Monoclinic HfRuV2S8 from first principles

HfRuV2S8 was derived from HfNbV2O8 (P2/m; itself made from VO2 by substitution) by replacing O by S, then replacing Nb by Ru.

LDA: plane-wave DFT (VASP), gave the structure
MACE-MPA-0: machine-learned potential, relaxed for itself
r2SCAN: meta-GGA DFT (VASP), at the LDA geometry

Computing times, on virtual CPUs of a shared server
Method | k-points | Work | Runs | Total CPU time
LDA (VASP) | 5×10×3 | 5 cells of 12 atoms, relaxed | 47 | 8.7 h
r2SCAN (VASP) | 5×10×3 | 5 cells of 12 atoms, fixed geometry | 16 | 2.8 h
This crystal was computed as one of a series. A total includes any relaxation, mostly from another method's geometry, and further runs for band edges, spin states, other properties or references, whose cells and meshes can differ.

The density of states is a broadened average over interpolated bands, and can be 20% or more from the value at the Fermi level itself. The formation energy's elemental references include the S8 molecule.

Monoclinic, P2/m (No. 10), with a = 5.830 Å, b = 3.334 Å, c = 10.187 Å, β = 90.8°
S 2m (0.651, 0, 0.1318), 2n (0.137, 1/2, 0.1000), 2m (0.354, 0, 0.3423), 2n (0.136, 1/2, 0.6254)
V 2m (0.007, 0, 0.7652)
Ru 1e (1/2, 1/2, 0)
Hf 1h (1/2, 1/2, 1/2)

Method | Formation energy (eV/atom) | Volume per atom (Å³) | Bulk modulus (GPa) | Density of states within 0.4 eV of E_F (states/eV per atom)
LDA | −0.980 | 16.50 | n/a | 0.64
MACE-MPA-0 | −0.781 | 17.71 | 77 | n/a
r2SCAN | n/a | n/a | n/a | 0.58

It has no band gap in LDA, and the states at the Fermi level are mainly V d and S p.

At 0 K, MACE-MPA-0 finds it unstable, with imaginary vibration in a supercell of 24 atoms (down to 51i cm⁻¹).